Relaxed structures: Zr4Co7Ge6

The amount of Hf in Zr4Co7Ge6 was varied, by putting it in place of one Zr atom in cells of 34 and 17 atoms. In each cell the atoms and the lattice relaxed.

Hf substituting for Zr in Zr4Co7Ge6 (Im-3m), 12.5% Hf, relaxed in PBE (GPAW):
{"group": "R-3m", "cell": {"a": 11.137, "c": 13.653}, "sites": [["Co", "6c", 0, 0, 0.2503], ["Co", "18f", 0, 0.2491, 0], ["Co", "18g", 0, 0.2503, 0.5], ["Ge", "18h", 0.1059, 0.2118, 0.144], ["Ge", "18h", 0.1063, 0.2126, 0.6438], ["Hf", "3a", 0, 0, 0], ["Zr", "3b", 0, 0, 0.5], ["Zr", "9d", 0, 0.5, 0.5], ["Zr", "9e", 0, 0.5, 0]]}

Hf substituting for Zr in Zr4Co7Ge6 (Im-3m), 25% Hf, relaxed in PBE (GPAW):
{"group": "R-3m", "cell": {"a": 11.128, "c": 6.827}, "sites": [["Co", "3a", 0, 0, 0], ["Co", "18g", 0, 0.2494, 0.5], ["Ge", "18h", 0.1061, 0.2122, 0.2121], ["Hf", "3b", 0, 0, 0.5], ["Zr", "9d", 0, 0.5, 0.5]]}
